Relaxed structures: Sc3Ni8Sn

One point defect at a time was put into Sc3Ni8Sn: Ni vacancy (site 1 of 4); Sc-on-Ni antisite (site 2 of 4). The perfect cell has 36 atoms. Its lattice was held, and the atoms relaxed.

Sc3Ni8Sn (Cm), relaxed in r2SCAN:
{"group": "Cm", "cell": {"a": 8.384, "b": 4.84, "c": 8.393, "beta": 109.45}, "sites": [["Ni", "2a", 0.0634, 0, 0.6893], ["Ni", "2a", 0.0646, 0.5, 0.1948], ["Ni", "2a", 0.3134, 0.5, 0.4404], ["Ni", "2a", 0.3138, 0, 0.9413], ["Ni", "4b", 0.3129, 0.2495, 0.6892], ["Ni", "4b", 0.3151, 0.2495, 0.1947], ["Sc", "2a", 0.0002, 0, 0.0005], ["Sc", "2a", 0.0042, 0.5, 0.5127], ["Sc", "2a", 0.1263, 0, 0.379], ["Sn", "2a", 0.129, 0.5, 0.8868]]}

Sc3Ni8Sn (Cm), relaxed in PBEsol:
{"group": "Cm", "cell": {"a": 8.343, "b": 4.817, "c": 8.352, "beta": 109.45}, "sites": [["Ni", "2a", 0.0634, 0, 0.6893], ["Ni", "2a", 0.0646, 0.5, 0.1948], ["Ni", "2a", 0.3135, 0.5, 0.4405], ["Ni", "2a", 0.3139, 0, 0.9417], ["Ni", "4b", 0.3129, 0.2496, 0.6893], ["Ni", "4b", 0.3152, 0.2494, 0.1948], ["Sc", "2a", 0.0002, 0, 0.0007], ["Sc", "2a", 0.004, 0.5, 0.5122], ["Sc", "2a", 0.1263, 0, 0.3791], ["Sn", "2a", 0.1288, 0.5, 0.8863]]}

Sc3Ni8Sn (Cm), relaxed in r2SCAN+rVV10:
{"group": "Cm", "cell": {"a": 8.355, "b": 4.824, "c": 8.365, "beta": 109.45}, "sites": [["Ni", "2a", 0.0635, 0, 0.6895], ["Ni", "2a", 0.0646, 0.5, 0.1947], ["Ni", "2a", 0.3135, 0.5, 0.4405], ["Ni", "2a", 0.3138, 0, 0.9414], ["Ni", "4b", 0.313, 0.2495, 0.6895], ["Ni", "4b", 0.315, 0.2496, 0.1946], ["Sc", "2a", 0.0003, 0, 0.0008], ["Sc", "2a", 0.004, 0.5, 0.5122], ["Sc", "2a", 0.1263, 0, 0.3791], ["Sn", "2a", 0.1288, 0.5, 0.8862]]}

A neutral Ni vacancy (site 1 of 4) in Sc3Ni8Sn (Cm), 36-atom cell, relaxed in r2SCAN:
35
Lattice="0 8.3838 0 7.2606 4.1919 0 -2.4202 -1.3973 -7.9143" pbc="T T T"
Sc 2.427 6.99 -7.913
Ni -0.007 0.012 -7.452
Ni 2.427 4.179 -7.452
Sn 2.409 1.403 -7.005
Sn 0.009 5.594 -7.017
Sn 4.84 5.577 -7.005
Ni -0.005 1.406 -5.454
Ni -1.233 3.505 -5.494
Ni 1.208 3.499 -5.46
Ni 3.635 3.484 -5.454
Ni 2.427 5.587 -5.462
Ni -1.206 7.68 -5.46
Ni 1.211 7.693 -5.462
Ni 3.646 7.694 -5.491
Ni 4.839 9.755 -5.494
Sc -0.006 5.586 -4.074
Sc 4.843 5.594 -4.061
Sc 2.425 9.781 -4.061
Ni -0.011 2.811 -3.487
Ni 2.422 6.987 -3.487
Ni 4.85 11.161 -3.487
Sc 0.005 0.009 -2.998
Sc 2.43 4.191 -2.998
Sc 4.823 8.374 -2.972
Ni 1.208 2.111 -1.54
Ni 0.001 4.215 -1.515
Ni 4.852 4.182 -1.54
Ni 1.197 6.28 -1.526
Ni 3.627 6.276 -1.527
Ni 6.046 6.297 -1.531
Ni 2.408 8.387 -1.527
Ni 3.636 10.471 -1.531
Ni 6.071 10.469 -1.515
Sc 2.414 4.195 -0.011
Sc 0 8.377 -0.011

A neutral Ni vacancy (site 1 of 4) in Sc3Ni8Sn (Cm), 36-atom cell, relaxed in PBEsol:
35
Lattice="0 8.3435 0 7.2257 4.1717 0 -2.4086 -1.3906 -7.8752" pbc="T T T"
Ni -0.008 0.014 -7.416
Ni 2.417 4.158 -7.416
Sn -0.004 5.56 -6.976
Sn 4.816 5.568 -6.968
Sn 2.413 9.731 -6.968
Ni -1.225 3.487 -5.479
Ni 3.625 7.655 -5.472
Ni 4.816 9.711 -5.479
Ni -0.004 1.398 -5.424
Ni 1.202 3.481 -5.432
Ni 3.617 3.469 -5.424
Ni 2.413 5.56 -5.434
Ni -1.201 7.644 -5.432
Ni 1.205 7.654 -5.434
Sc -0.004 5.56 -4.048
Sc 4.819 5.566 -4.039
Sc 2.412 9.734 -4.039
Ni -0.015 2.805 -3.47
Ni 2.411 6.954 -3.47
Ni 4.83 11.1 -3.47
Sc 0.004 0.008 -2.982
Sc 2.417 4.171 -2.982
Sc 4.802 8.335 -2.966
Ni 1.204 2.101 -1.536
Ni 0.001 4.196 -1.496
Ni 4.83 4.164 -1.536
Ni 1.19 6.25 -1.51
Ni 3.61 6.245 -1.521
Ni 6.015 6.267 -1.525
Ni 2.396 8.347 -1.521
Ni 3.618 10.419 -1.525
Ni 6.043 10.418 -1.496
Sc 0 0.006 -0.012
Sc 2.414 4.169 -0.012
Sc 4.811 8.34 -0.004

A neutral Ni vacancy (site 1 of 4) in Sc3Ni8Sn (Cm), 36-atom cell, relaxed in r2SCAN+rVV10:
35
Lattice="0 8.3549 0 7.2356 4.1775 0 -2.4119 -1.3925 -7.8878" pbc="T T T"
Ni -0.008 0.013 -7.428
Ni 2.419 4.165 -7.428
Sn 2.401 1.398 -6.978
Sn 0.01 5.576 -6.989
Sn 4.823 5.557 -6.978
Ni -1.229 3.493 -5.483
Ni 3.633 7.668 -5.477
Ni 4.823 9.721 -5.483
Ni -0.006 1.401 -5.436
Ni 1.203 3.487 -5.443
Ni 3.622 3.472 -5.436
Ni 2.419 5.567 -5.445
Ni -1.202 7.654 -5.443
Ni 1.207 7.666 -5.445
Sc -0.005 5.567 -4.055
Sc 4.826 5.574 -4.045
Sc 2.417 9.747 -4.045
Ni -0.013 2.805 -3.477
Ni 2.413 6.963 -3.476
Ni 4.835 11.119 -3.477
Sc 0.004 0.009 -2.988
Sc 2.422 4.177 -2.988
Sc 4.807 8.345 -2.964
Ni 1.203 2.103 -1.535
Ni 0.001 4.2 -1.504
Ni 4.835 4.168 -1.535
Ni 1.193 6.259 -1.515
Ni 3.615 6.255 -1.522
Ni 6.026 6.275 -1.526
Ni 2.401 8.358 -1.522
Ni 3.623 10.436 -1.526
Ni 6.05 10.433 -1.504
Sc 2.404 4.182 -0.012
Sc 0 8.346 -0.012
Sc 4.832 8.36 -0.001

A neutral Sc-on-Ni antisite (site 2 of 4) in Sc3Ni8Sn (Cm), 36-atom cell, relaxed in r2SCAN:
36
Lattice="0 8.3838 0 7.2606 4.1919 0 -2.4202 -1.3973 -7.9143" pbc="T T T"
Sc 0.002 2.8 -7.89
Sc 4.828 2.788 -7.912
Sc 2.425 6.986 -7.89
Ni -0.011 -0.006 -7.446
Ni 2.372 4.29 -7.444
Ni 4.901 8.293 -7.444
Sn 2.424 1.399 -7.057
Sn -0.015 5.601 -7.055
Sn 4.843 5.57 -7.055
Ni 0.006 1.399 -5.475
Ni 1.21 3.503 -5.469
Ni 3.591 3.521 -5.489
Ni 1.214 7.689 -5.475
Ni 3.639 7.68 -5.469
Ni 4.845 9.734 -5.489
Ni -1.169 -0.675 -5.446
Ni -1.208 3.49 -5.426
Ni 2.418 5.592 -5.426
Sc 2.355 1.36 -4.123
Sc 0.07 5.548 -4.107
Sc 4.84 5.67 -4.107
Ni 0.015 2.775 -3.496
Sc 4.844 2.797 -3.465
Ni 2.41 7.009 -3.496
Sc 0.11 0.064 -2.953
Sc 2.314 4.249 -2.951
Sc 4.837 8.263 -2.951
Ni -0.01 4.195 -1.57
Ni 3.628 6.278 -1.57
Ni 1.213 2.103 -1.528
Ni 3.586 2.07 -1.527
Ni 4.834 4.232 -1.476
Ni 1.204 6.291 -1.538
Ni 6.05 6.281 -1.538
Ni 2.428 8.383 -1.528
Ni 6.082 10.454 -1.476

A neutral Sc-on-Ni antisite (site 2 of 4) in Sc3Ni8Sn (Cm), 36-atom cell, relaxed in PBEsol:
36
Lattice="0 8.3435 0 7.2257 4.1717 0 -2.4086 -1.3906 -7.8752" pbc="T T T"
Sc 0.002 2.786 -7.851
Sc 2.413 6.953 -7.851
Ni -0.008 -0.005 -7.413
Ni 2.358 4.272 -7.412
Ni 4.879 8.25 -7.412
Sn 2.413 1.393 -7.01
Sn 4.82 5.543 -7.013
Sn -0.016 5.575 -7.013
Ni 3.578 3.5 -5.47
Ni 4.82 9.692 -5.47
Ni -1.168 -0.675 -5.426
Ni 0.004 1.392 -5.446
Ni -1.202 3.475 -5.397
Ni 1.205 3.484 -5.441
Ni 2.408 5.564 -5.397
Ni 3.619 7.645 -5.441
Ni 1.207 7.651 -5.446
Sc 2.343 1.353 -4.092
Sc 0.07 5.52 -4.08
Sc 4.816 5.644 -4.08
Ni 0.015 2.76 -3.478
Sc 4.821 2.783 -3.457
Ni 2.398 6.976 -3.478
Sc 0.104 0.06 -2.942
Sc 2.308 4.226 -2.937
Sc 4.814 8.229 -2.937
Ni -0.01 4.176 -1.566
Ni 3.612 6.247 -1.566
Ni 1.209 2.093 -1.522
Ni 3.574 2.064 -1.518
Ni 4.812 4.206 -1.466
Ni 6.021 6.25 -1.532
Ni 1.197 6.261 -1.532
Ni 2.417 8.344 -1.522
Ni 6.048 10.408 -1.466
Sc 7.215 4.166 -0.001

A neutral Sc-on-Ni antisite (site 2 of 4) in Sc3Ni8Sn (Cm), 36-atom cell, relaxed in r2SCAN+rVV10:
36
Lattice="0 8.3549 0 7.2356 4.1775 0 -2.4119 -1.3925 -7.8878" pbc="T T T"
Sc 0.002 2.789 -7.868
Sc 2.416 6.962 -7.868
Ni -0.01 -0.006 -7.422
Ni 2.364 4.273 -7.421
Ni 4.883 8.266 -7.421
Sn 2.417 1.395 -7.027
Sn -0.015 5.581 -7.025
Sn 4.826 5.552 -7.025
Ni 0.005 1.394 -5.458
Ni 1.205 3.491 -5.453
Ni 3.579 3.508 -5.473
Ni 1.209 7.662 -5.458
Ni 3.626 7.654 -5.453
Ni 4.827 9.701 -5.473
Ni -1.166 -0.673 -5.43
Ni -1.204 3.478 -5.411
Ni 2.41 5.573 -5.411
Sc 2.346 1.355 -4.103
Sc 0.07 5.529 -4.088
Sc 4.823 5.651 -4.088
Ni 0.014 2.766 -3.485
Sc 4.827 2.787 -3.455
Ni 2.402 6.985 -3.485
Sc 0.108 0.062 -2.943
Sc 2.307 4.234 -2.942
Sc 4.821 8.236 -2.942
Ni -0.01 4.18 -1.563
Ni 3.615 6.257 -1.563
Ni 1.209 2.096 -1.522
Ni 3.575 2.064 -1.52
Ni 4.818 4.216 -1.471
Ni 1.201 6.27 -1.531
Ni 6.031 6.259 -1.531
Ni 2.42 8.354 -1.522
Ni 6.061 10.42 -1.471
Sc 7.225 4.172 0
